Relaxed structures from a DFT study of interstitial Mg in SrTiO3 (Pm-3m)

They can include metastable forms and reference structures, such as a clean host or a free molecule. Learned potentials proposed many of the starting structures, and made any amorphous part.

A periodic cell (1 Mg, 36 O, 12 Sr and 12 Ti atoms, charge +2), relaxed in r2SCAN:
61
Lattice="3.9067 7.8133 3.9067 3.9067 3.9067 -7.8133 -3.9067 7.8133 -3.9067" pbc="T T T"
Ti 1.945 9.735 -9.703
O -0.033 9.901 -9.711
Ti 1.938 13.732 -9.703
Sr -0.02 7.819 -7.772
Sr 3.879 7.798 -7.79
O 1.987 9.818 -7.809
Sr -0.019 11.746 -7.83
O 1.848 13.655 -7.809
Sr 3.887 15.687 -7.792
O 3.899 5.728 -5.972
O 2.079 7.828 -5.853
O 0.007 9.662 -5.882
Ti -1.984 9.832 -5.893
Ti 1.946 9.817 -5.87
Ti 5.808 9.766 -5.89
O 3.875 13.615 -5.942
Ti 5.81 13.712 -5.878
O 2.023 15.637 -5.868
Ti 1.927 5.879 -5.847
O 5.732 7.808 -5.847
O 3.89 9.87 -5.849
O 1.859 11.738 -5.82
Ti 1.939 13.69 -5.848
O 5.735 15.657 -5.826
O -0.012 6.031 -5.713
Sr -0.008 3.96 -3.903
O 2.069 5.894 -3.883
Mg -1.968 7.825 -3.893
Sr 0.54 7.842 -3.882
Sr 3.96 7.854 -3.868
O -1.861 9.737 -3.897
O 1.969 9.795 -3.876
O 5.821 9.77 -3.905
Sr -0.018 11.693 -3.899
Sr 3.822 11.714 -3.916
Sr 7.241 11.734 -3.891
O 2.033 13.718 -3.881
O 5.712 13.671 -3.896
O 2.049 3.905 -1.952
O 0.002 5.778 -2.015
O -1.815 7.825 -1.996
O -0.032 13.582 -2.002
Ti 1.921 13.645 -1.993
O -0.032 2.063 -1.854
Ti 1.973 5.859 -1.908
O 1.903 7.829 -1.87
O 3.897 9.691 -1.932
Ti 1.964 9.805 -1.896
Ti 5.827 9.751 -1.916
O 0.011 9.888 -1.873
O 5.709 11.736 -1.922
O 2.061 11.755 -1.936
O 1.79 15.642 -1.883
O 3.909 5.944 -1.842
O 1.88 5.814 0.006
Sr -0.006 7.834 -0.013
Sr 3.879 7.826 0.034
O 5.799 9.745 0.029
O 2.002 9.844 0.028
O 1.839 13.726 0.021
O 1.977 7.827 1.905

A periodic cell (1 Mg, 78 O, 26 Sr and 26 Ti atoms, charge +2), relaxed in r2SCAN:
131
Lattice="11.72 3.9067 0 0 11.72 -3.9067 3.9067 0 11.72" pbc="T T T"
O 5.908 13.685 -3.9
O 1.895 7.821 -1.958
O 3.922 9.726 -1.995
Ti 9.779 9.76 -1.953
O 2.014 11.721 -1.997
O 9.82 11.714 -1.955
O 5.905 7.814 -1.948
Ti 1.96 9.716 -1.894
Ti 5.897 9.739 -1.929
O 7.833 9.795 -1.891
O 5.867 11.719 -1.92
O 7.817 13.618 -1.927
Ti 9.748 13.647 -1.911
O 11.705 13.744 -1.942
O 1.993 1.912 -0.001
Sr 3.907 3.894 0.005
Sr 7.719 3.911 -0.004
Sr 11.149 3.917 0.012
O 1.921 5.857 -0.007
O 5.895 5.864 0.002
O 9.669 5.862 -0.005
Sr 3.918 7.799 0.016
Sr 7.818 7.805 0.013
Sr 11.708 7.801 0.005
O 1.985 9.788 -0.008
O 5.831 9.753 0.01
O 9.812 9.769 0.003
Sr 3.913 11.722 -0.02
Sr 7.812 11.711 0.008
Sr 11.709 11.707 0.017
O 9.746 13.661 0.008
O 1.905 3.9 1.938
O 3.904 5.804 1.916
O 11.703 5.797 1.902
Ti 1.949 5.892 1.947
O 1.999 7.816 1.928
O 7.811 9.719 1.93
Ti 5.854 9.77 1.936
Ti 9.762 9.779 1.939
O 11.725 13.631 1.922
Ti 1.949 2.017 2.009
O 3.924 1.996 1.974
Ti 5.884 1.987 1.987
O 5.921 3.913 1.964
O 9.665 3.91 1.961
Ti 5.848 5.878 1.964
O 7.796 5.937 2.012
Ti 9.731 5.899 1.994
O 5.796 7.82 1.974
O 9.815 7.82 1.953
Ti 1.952 9.783 1.969
O 3.906 9.815 1.982
O 11.724 9.805 1.99
O 5.904 11.72 1.95
O 9.728 11.721 1.965
Ti 9.767 13.675 1.953
O 1.921 1.936 3.898
O 5.883 1.971 3.922
Sr 3.918 3.926 3.917
Sr 7.818 3.92 3.914
Sr 11.711 3.912 3.896
O 2.002 5.861 3.895
O 5.812 5.86 3.919
O 9.799 5.872 3.91
Sr 3.892 7.796 3.896
Sr 7.811 7.806 3.903
Sr 11.719 7.824 3.912
O 5.894 9.786 3.915
O 9.737 9.757 3.905
Sr 3.898 11.721 3.926
Sr 7.821 11.718 3.917
Sr 11.713 11.71 3.901
O 9.789 13.687 3.9
O 13.653 13.658 3.892
O 3.908 1.907 5.832
Ti 5.86 1.939 5.844
O 9.806 3.907 5.848
O 7.81 5.823 5.824
O 13.739 7.808 5.84
O 3.893 9.725 5.84
Ti 5.858 9.704 5.803
Ti 9.796 9.732 5.82
O 11.738 9.693 5.802
Ti 13.68 9.752 5.85
O 13.613 11.716 5.85
Ti 13.644 13.644 5.827
Ti 9.781 13.703 5.817
O 11.719 13.731 5.834
O 7.81 1.998 5.893
O 5.815 3.905 5.887
O 13.631 3.909 5.863
Ti 5.861 5.83 5.866
O 3.91 5.918 5.898
Ti 9.77 5.851 5.875
O 11.724 5.908 5.885
Ti 13.678 5.86 5.876
O 5.912 7.821 5.875
O 9.72 7.809 5.862
O 7.834 9.833 5.912
O 5.801 11.72 5.905
O 9.871 11.719 5.854
O 5.83 1.934 7.822
Sr 3.893 3.925 7.797
Sr 7.822 3.923 7.796
Sr 11.72 3.92 7.805
O 5.893 5.865 7.821
O 9.722 5.86 7.811
O 13.704 5.875 7.804
Sr 3.904 7.829 7.809
Sr 7.823 7.83 7.808
Sr 11.713 7.826 7.8
O 5.824 9.807 7.815
O 9.864 9.767 7.82
O 13.639 9.765 7.812
Mg 5.86 11.719 7.814
Sr 8.385 11.714 7.803
Sr 11.811 11.719 7.817
O 13.627 13.663 7.808
Ti 5.849 2.006 9.708
O 13.669 3.91 9.734
O 3.914 5.803 9.735
O 11.701 5.833 9.705
Ti 13.634 5.892 9.741
O 7.831 1.884 9.756
O 3.893 1.995 9.81
O 5.919 3.901 9.773
O 9.715 3.914 9.77
Ti 5.859 5.861 9.767
O 7.807 5.918 9.8
Ti 9.752 5.87 9.766
O 13.629 7.815 9.762

A periodic cell (1 Mg, 36 O, 12 Sr and 12 Ti atoms, charge +2), relaxed in HSE06:
61
Lattice="3.9067 7.8133 3.9067 3.9067 3.9067 -7.8133 -3.9067 7.8133 -3.9067" pbc="T T T"
Ti 1.947 9.728 -9.698
O -0.039 9.869 -9.711
Ti 1.936 13.74 -9.697
Sr -0.018 7.819 -7.759
Sr 3.879 7.786 -7.786
O 1.98 9.811 -7.812
Sr -0.02 11.748 -7.84
O 1.866 13.667 -7.809
Sr 3.886 15.695 -7.791
O 3.895 5.754 -5.946
O 2.054 7.828 -5.853
O 5.753 7.808 -5.85
O 0.015 9.694 -5.881
Ti -1.989 9.838 -5.9
Ti 1.943 9.823 -5.875
O 3.893 9.848 -5.861
Ti 5.803 9.767 -5.895
O 3.875 13.643 -5.922
Ti 5.808 13.713 -5.884
O 1.991 15.637 -5.859
Ti 1.925 5.879 -5.846
O 1.89 11.738 -5.828
Ti 1.937 13.69 -5.848
O 5.754 15.657 -5.833
O -0.007 6 -5.74
Sr -0.008 3.97 -3.904
O 2.046 5.888 -3.88
Mg -1.967 7.826 -3.893
Sr 0.55 7.84 -3.89
Sr 3.96 7.854 -3.872
O -1.88 9.745 -3.897
O 1.975 9.797 -3.877
O 5.815 9.767 -3.903
Sr -0.018 11.685 -3.901
Sr 3.819 11.712 -3.913
Sr 7.235 11.729 -3.889
O 2.017 13.708 -3.879
O 5.74 13.677 -3.897
O 0.007 5.789 -1.993
O -1.844 7.825 -1.984
O -0.034 13.598 -1.994
Ti 1.915 13.639 -1.998
O -0.034 2.055 -1.878
O 2.032 3.904 -1.946
Ti 1.972 5.855 -1.904
O 3.911 5.919 -1.859
O 1.919 7.829 -1.883
O 3.896 9.715 -1.919
Ti 5.827 9.745 -1.911
Ti 1.964 9.804 -1.891
O 0.015 9.87 -1.884
O 5.736 11.737 -1.925
O 2.039 11.756 -1.931
O 1.821 15.643 -1.894
O 1.898 5.828 0.006
Sr -0.008 7.836 -0.017
Sr 3.879 7.825 0.043
O 1.983 9.829 0.028
O 5.808 9.752 0.032
O 1.857 13.721 0.022
O 1.963 7.827 1.917

A periodic cell (1 Mg, 36 O, 12 Sr and 12 Ti atoms, charge +1, net moment 1 μB), relaxed in HSE06:
61
Lattice="3.9067 7.8133 3.9067 3.9067 3.9067 -7.8133 -3.9067 7.8133 -3.9067" pbc="T T T"
Ti 1.947 9.731 -9.697
O -0.035 9.892 -9.702
Ti 1.942 13.737 -9.697
Sr -0.021 7.816 -7.762
Sr 3.878 7.789 -7.787
O 1.993 9.813 -7.818
Sr -0.016 11.752 -7.834
O 1.852 13.667 -7.818
Sr 3.885 15.696 -7.789
O 3.897 5.735 -5.965
O 2.068 7.827 -5.856
O 5.731 7.802 -5.852
O 0.009 9.673 -5.891
Ti -1.985 9.834 -5.9
Ti 1.947 9.819 -5.873
Ti 5.809 9.764 -5.893
O 3.877 13.624 -5.939
Ti 5.807 13.713 -5.881
O 2.012 15.64 -5.858
Ti 1.928 5.879 -5.844
O 3.892 9.864 -5.85
O 1.867 11.736 -5.83
Ti 1.937 13.689 -5.846
O 5.735 15.664 -5.829
O -0.011 6.018 -5.723
Sr -0.006 3.968 -3.902
O 2.064 5.893 -3.881
Mg -1.967 7.826 -3.893
Sr 0.563 7.836 -3.886
Sr 3.969 7.855 -3.866
O -1.864 9.735 -3.897
O 1.966 9.795 -3.877
O 5.822 9.768 -3.904
Sr -0.015 11.682 -3.901
Sr 3.81 11.709 -3.919
Sr 7.221 11.732 -3.894
O 2.029 13.709 -3.871
O 5.722 13.673 -3.897
O 2.049 3.899 -1.951
O 0.002 5.773 -2.006
O -1.82 7.828 -1.996
O -0.032 13.574 -2.011
Ti 1.916 13.641 -1.995
O -0.029 2.072 -1.865
Ti 1.973 5.853 -1.904
O 1.905 7.831 -1.874
O 3.896 9.699 -1.932
Ti 5.828 9.747 -1.911
Ti 1.964 9.805 -1.889
O 0.011 9.894 -1.866
O 5.719 11.739 -1.925
O 2.059 11.763 -1.933
O 1.793 15.642 -1.883
O 3.909 5.94 -1.843
O 1.882 5.817 0.006
Sr -0.005 7.836 -0.014
Sr 3.876 7.825 0.042
O 2.001 9.842 0.027
O 5.793 9.752 0.037
O 1.839 13.731 0.021
O 1.975 7.826 1.906

A periodic cell (1 Mg, 36 O, 12 Sr and 12 Ti atoms, charge +2), relaxed in DD-RSH-CAM:
61
Lattice="3.9067 7.8133 3.9067 3.9067 3.9067 -7.8133 -3.9067 7.8133 -3.9067" pbc="T T T"
O 1.926 7.845 -9.762
Ti 1.951 9.73 -9.699
O -0.041 9.791 -9.745
Ti 1.94 13.737 -9.7
Sr -0.023 7.816 -7.754
Sr 3.875 7.778 -7.786
O 1.948 9.798 -7.816
Sr -0.02 11.75 -7.845
O 1.925 13.686 -7.81
Sr 3.887 15.693 -7.79
O 3.9 5.838 -5.883
O 5.832 7.81 -5.864
Ti -1.999 9.835 -5.899
Ti 1.939 9.827 -5.878
O 3.902 9.779 -5.889
Ti 5.792 9.767 -5.896
O 5.804 11.736 -5.861
O 3.88 13.718 -5.867
Ti 5.798 13.714 -5.881
O -0.005 5.917 -5.8
Ti 1.924 5.876 -5.848
O -1.986 7.831 -5.795
O 1.992 7.829 -5.847
O 0.021 9.772 -5.848
O 1.969 11.739 -5.848
O 0.005 13.658 -5.82
Ti 1.932 13.69 -5.845
O 1.914 15.637 -5.841
O 1.936 1.951 -3.872
Sr -0.011 3.975 -3.906
O -1.997 5.926 -3.884
O 1.996 5.879 -3.883
Mg -1.965 7.829 -3.89
Sr 0.561 7.854 -3.878
Sr 3.965 7.851 -3.88
O -1.934 9.732 -3.897
O 2.001 9.797 -3.887
O 5.791 9.768 -3.894
Sr -0.023 11.682 -3.901
Sr 3.81 11.716 -3.901
Sr 7.224 11.715 -3.902
O 1.959 13.69 -3.877
O 5.795 13.688 -3.897
O 0.007 5.863 -1.951
O -1.941 7.826 -1.985
Ti 1.906 13.642 -1.993
O -0.028 1.98 -1.924
O 1.958 3.905 -1.927
Ti 1.972 5.851 -1.906
O 1.987 7.827 -1.921
Ti 5.827 9.74 -1.908
O 0.015 9.789 -1.936
Ti 1.969 9.802 -1.891
O 3.89 9.786 -1.892
O 5.803 11.735 -1.932
O 1.963 11.756 -1.915
O -0.029 13.683 -1.939
O 1.95 5.858 0.009
Sr -0.01 7.838 -0.019
Sr 3.875 7.823 0.039
O 1.933 9.798 0.025

A periodic cell (1 Mg, 36 O, 12 Sr and 12 Ti atoms, charge +1, net moment 1 μB), relaxed in DD-RSH-CAM:
61
Lattice="3.9067 7.8133 3.9067 3.9067 3.9067 -7.8133 -3.9067 7.8133 -3.9067" pbc="T T T"
O 1.89 11.73 -9.802
Ti 1.957 9.729 -9.702
Ti 1.95 13.734 -9.69
Sr -0.009 11.745 -7.854
O 1.976 13.713 -7.878
O 1.925 5.897 -7.813
Sr 3.871 7.769 -7.779
O 1.915 9.747 -7.83
Sr 3.89 15.698 -7.788
Sr -0.031 7.819 -7.733
O 3.901 5.916 -5.853
O 3.913 9.674 -5.932
Ti -2.007 9.833 -5.894
Ti 1.938 9.839 -5.873
Ti 5.792 9.754 -5.89
O 2.062 11.659 -5.88
O -0.027 13.563 -5.857
Ti 5.774 13.716 -5.879
O 3.868 17.547 -5.872
O 1.959 3.944 -5.849
Ti 1.931 5.874 -5.843
O -1.912 7.838 -5.794
O 1.927 7.81 -5.841
O 0.02 9.831 -5.819
O 5.724 11.743 -5.838
Ti 1.932 13.688 -5.844
O 3.907 13.817 -5.831
O 1.822 15.72 -5.81
O 1.97 2.005 -3.862
Sr -0.008 3.984 -3.909
O -1.951 5.933 -3.875
O 1.958 5.855 -3.88
Mg -1.965 7.83 -3.891
Sr 3.971 7.833 -3.888
Sr 0.565 7.858 -3.853
O -1.978 9.727 -3.908
O 2.04 9.79 -3.885
O 5.747 9.774 -3.9
Sr -0.024 11.676 -3.904
Sr 3.803 11.727 -3.889
Sr 7.22 11.705 -3.929
O 1.908 13.667 -3.81
O -1.891 3.938 -1.989
O 0.018 9.702 -2.002
O -1.888 11.731 -1.997
Ti 1.909 13.644 -1.998
O 1.867 3.908 -1.889
Ti 1.993 5.845 -1.899
O 0.004 5.946 -1.918
O 2.064 7.825 -1.946
Ti 5.831 9.725 -1.907
Ti 1.977 9.807 -1.889
O 3.878 9.892 -1.851
O 1.866 11.743 -1.88
O 3.896 13.653 -1.929
O -0.036 13.772 -1.874
O 1.985 5.903 0.013
Sr -0.013 7.834 -0.016
Sr 3.876 7.819 0.042
O 1.895 9.755 0.017
O 3.885 9.714 1.945

A periodic cell (36 O, 12 Sr and 12 Ti atoms), relaxed in DD-RSH-CAM:
60
Lattice="3.9067 7.8133 3.9067 3.9067 3.9067 -7.8133 -3.9067 7.8133 -3.9067" pbc="T T T"
O 1.916 11.721 -9.749
O 1.972 5.882 -7.818
Sr 0.004 7.814 -7.806
Sr 3.902 7.813 -7.809
O 1.939 9.747 -7.815
O -1.931 9.79 -7.816
Sr -0.004 11.719 -7.823
O 1.971 13.694 -7.813
O 1.994 3.911 -5.882
Ti 1.953 5.859 -5.86
O -1.907 7.816 -5.881
O 3.919 9.725 -5.882
Ti -1.965 9.768 -5.861
Ti 1.941 9.775 -5.858
Ti 5.848 9.765 -5.861
O 2.003 11.718 -5.883
O 0.008 13.629 -5.879
Ti 1.951 13.673 -5.861
Ti 5.851 13.672 -5.858
O 3.903 17.54 -5.88
O 3.911 5.901 -5.847
O 1.921 7.813 -5.842
O 0.012 9.81 -5.843
O 5.826 11.726 -5.843
O 3.909 13.721 -5.845
O 1.913 15.632 -5.84
O 1.942 5.841 -3.906
O -1.935 5.881 -3.905
Sr 0.003 7.815 -3.911
Sr 3.901 7.814 -3.911
O -1.965 9.748 -3.912
O 1.978 9.785 -3.91
O 5.844 9.751 -3.908
Sr -0.005 11.723 -3.901
Sr 3.911 11.72 -3.903
Sr 7.81 11.718 -3.904
O 1.944 13.656 -3.91
O -1.909 3.91 -1.973
Ti -1.945 5.858 -1.953
Ti 1.958 5.861 -1.953
O 1.997 7.811 -1.975
O 0 9.724 -1.975
Ti -1.951 9.763 -1.955
Ti 1.962 9.768 -1.952
Ti 5.869 9.758 -1.955
O -1.905 11.724 -1.973
O 3.91 13.636 -1.969
Ti 1.949 13.677 -1.954
O 1.918 3.908 -1.937
O 0.002 5.901 -1.937
O 3.903 9.811 -1.935
O 1.914 11.719 -1.937
O 0.009 13.719 -1.935
O 1.977 5.881 -0.003
Sr 0.002 7.816 -0.002
Sr 3.904 7.811 0.001
O 1.938 9.749 -0.002
Sr 0.005 11.718 -0.007
Sr 3.909 11.72 -0.005
O 3.914 9.729 1.934

A periodic cell (1 Mg, 36 O, 12 Sr and 12 Ti atoms, charge +1, net moment 1 μB), relaxed in HSE06:
61
Lattice="3.9067 7.8133 3.9067 3.9067 3.9067 -7.8133 -3.9067 7.8133 -3.9067" pbc="T T T"
O 1.881 11.728 -9.791
Ti 1.958 9.728 -9.698
Ti 1.948 13.73 -9.687
Sr -0.018 11.743 -7.856
Sr 3.868 7.769 -7.786
O -1.934 9.804 -7.768
O 1.912 9.76 -7.829
O 1.971 13.711 -7.849
Sr 3.893 15.696 -7.797
Sr -0.025 7.822 -7.736
O 3.905 5.914 -5.856
O 3.915 9.677 -5.936
Ti -2.009 9.834 -5.898
Ti 1.938 9.846 -5.869
Ti 5.793 9.753 -5.885
O 2.066 11.695 -5.876
O -0.013 13.558 -5.859
Ti 5.779 13.711 -5.877
O 3.863 17.537 -5.872
O 1.954 3.942 -5.846
Ti 1.929 5.874 -5.843
O -1.901 7.838 -5.804
O 1.931 7.811 -5.843
O 0.026 9.841 -5.818
O 5.716 11.746 -5.84
Ti 1.931 13.688 -5.844
O 3.893 13.823 -5.831
O 1.817 15.684 -5.815
Sr -0.005 3.983 -3.902
O -1.955 5.924 -3.875
O 1.966 5.86 -3.881
Mg -1.966 7.829 -3.891
Sr 3.966 7.834 -3.892
Sr 0.569 7.858 -3.852
O -1.972 9.735 -3.908
O 2.043 9.796 -3.884
O 5.745 9.769 -3.9
Sr -0.028 11.678 -3.894
Sr 3.808 11.728 -3.887
Sr 7.216 11.706 -3.929
O 5.823 13.706 -3.905
O 1.911 13.668 -3.839
O -1.893 3.934 -1.981
O 0.016 9.693 -1.996
O -1.887 11.73 -1.985
Ti 1.909 13.648 -2.002
O 1.87 3.911 -1.895
O 0.004 5.948 -1.922
Ti 1.987 5.851 -1.902
O 2.073 7.821 -1.944
Ti 5.83 9.719 -1.911
Ti 1.975 9.809 -1.895
O 1.866 11.744 -1.891
O 3.893 13.654 -1.927
O -0.033 13.781 -1.879
O 3.878 9.889 -1.847
O 1.991 5.897 0.01
Sr -0.011 7.83 -0.021
Sr 3.875 7.825 0.047
O 1.892 9.762 0.021
O 3.884 9.711 1.952
